Computed properties of InGa7Se8 (Pm)

The starting structure is that of GaSe (P-6m2), with 1/8 of the Ga replaced by In in one ordered arrangement.

How was it computed?
Structure relaxed by PBE+D3(BJ) in the program GPAW. Relaxed separately: the machine-learned potential PET-MAD-S 1.6+D3(BJ).

Computing times, on virtual CPUs of a shared server
Method | k-points | One run
PBE+D3(BJ) (GPAW) | 4×7×2 | 2.6 min on 8 CPUs
PET-MAD-S 1.6+D3(BJ) | n/a | under 1 s on 1 CPU
One run is the wall time to compute the 16-atom cell from scratch, at fixed geometry with those k-points, plus any analysis of its bands, orbitals and charges, which differs between methods.

What does the calculation predict?
Method | Formation energy (eV/atom) | Bulk modulus (GPa)
PBE+D3(BJ) | −0.549 | n/a
PET-MAD-S 1.6+D3(BJ) | −0.677 | 32

What is known of its stability?
At 0 K, PET-MAD-S 1.6+D3(BJ) finds no imaginary vibration in a supercell of 64 atoms.

Where are the atoms?
The crystal is monoclinic, Pm (No. 6), with a = 6.601 Å, b = 3.809 Å, c = 15.981 Å, β = 90.1°. Its sites are Ga 1b (0.001, 1/2, 0.9227), 1b (0.001, 1/2, 0.0761), 1b (0.662, 1/2, 0.5761), 1b (0.660, 1/2, 0.4209), 1a (0.501, 0, 0.9227), 1a (0.501, 0, 0.0763), 1a (0.168, 0, 0.5870); Se 1b (0.668, 1/2, 0.1491), 1b (0.668, 1/2, 0.8496), 1a (0.821, 0, 0.3470), 1a (0.827, 0, 0.6518), 1a (0.167, 0, 0.1495), 1a (0.167, 0, 0.8494), 1b (0.345, 1/2, 0.3387), 1b (0.338, 1/2, 0.6580); In 1a (0.171, 0, 0.4252).